Relaxed structures: Sn4GeSTe4

In Sn4GeSTe4, every Ge atom was replaced by Cd or Pb. Each began in the structure of Sn4GeSTe4, and the atoms and the lattice relaxed within its symmetry.

Sn4CdSTe4 (R3m), held on the lattice of Sn4GeSTe4, relaxed in PBE (VASP):
{"group": "R3m", "cell": {"a": 4.382, "c": 55.193}, "sites": [["Cd", "3a", 0, 0, 0.9917], ["S", "3a", 0, 0, 0.3053], ["Sn", "3a", 0, 0, 0.2015], ["Sn", "3a", 0, 0, 0.3942], ["Sn", "3a", 0, 0, 0.6054], ["Sn", "3a", 0, 0, 0.7977], ["Te", "3a", 0, 0, 0.0993], ["Te", "3a", 0, 0, 0.5028], ["Te", "3a", 0, 0, 0.6957], ["Te", "3a", 0, 0, 0.9066]]}
